Trigonal BaGa2GeO6 from first principles

BaGa2GeO6 was derived from BaB2GeO6 (R-3) by replacing B by Ga.

How was it computed?
We optimised the atoms and lattice with plane-wave r2SCAN in VASP, keeping the symmetry. For comparison we relaxed it with the hybrid HSE06 (VASP) and PBEsol (VASP).

Computing times, on virtual CPUs of a shared Intel Xeon server
Method | k-points | One run
r2SCAN (VASP) | 6×6×6 | not given
PBEsol (VASP) | 6×6×6 | not given
SCAN (GPAW) | 6×6×6 | 7.9 min on 6 CPUs
SCAN+rVV10 (VASP) | 6×6×6 | not given
DD-r2SCANH (VASP) | 4×4×4 | not given
HSE06 (VASP) | 3×3×3 | not given
One run is the wall time to compute the 10-atom cell from scratch, at fixed geometry with those k-points, plus any analysis of its bands, orbitals and charges, which differs between methods. One run of DD-r2SCANH (VASP) leaves out the run for its permittivity. Semilocal runs correct the energies, forces and stresses of HSE06 (VASP) for a coarse k-mesh, and a single run's time leaves them out.

An atom moved by 0.9 Å as the cell relaxed, so its bonds may not be those that it was built with. The HSE06 k-mesh is coarse, which can put its gap about 0.05 eV off.

Where are the atoms?
The crystal is trigonal (R-3). Its primitive cell in JSON:
{"lattice_angstrom": [[2.5297, 4.3815, 0.0], [-2.5297, 4.3815, 0.0], [0.0, -2.921, 6.2678]], "species": ["Ga", "Ga", "O", "O", "O", "O", "O", "O", "Ge", "Ba"], "fractional": [[0.8246, 0.8246, 0.4737], [0.1754, 0.1754, 0.5263], [0.4381, 0.7697, 0.3367], [0.5619, 0.2303, 0.6633], [0.7697, 0.1289, 0.3367], [0.2303, 0.8711, 0.6633], [0.1289, 0.4381, 0.3367], [0.8711, 0.5619, 0.6633], [0.5, 0.5, 0.5], [0.0, 0.0, 0.0]]}

What is known of its stability?
At 0 K, PBEsol finds no imaginary vibration at the zone centre.

What does the calculation predict?
Band gap (eV): r2SCAN gives 4.06, HSE06 gives 5.18, PBEsol gives 3.50
Formation energy (eV/atom): r2SCAN gives −2.289, HSE06 gives −2.167, PBEsol gives −2.170
Volume per atom (Å³): r2SCAN gives 13.89, HSE06 gives 13.79, PBEsol gives 13.78
Bulk modulus (GPa): r2SCAN gives 116, PBEsol gives 112

In r2SCAN the gap is indirect; the valence edge is mainly O p; the conduction edge is mainly O s and Ga s. The hybrid DD-r2SCANH in the program VASP disagrees on the band gap, giving 6.52 eV.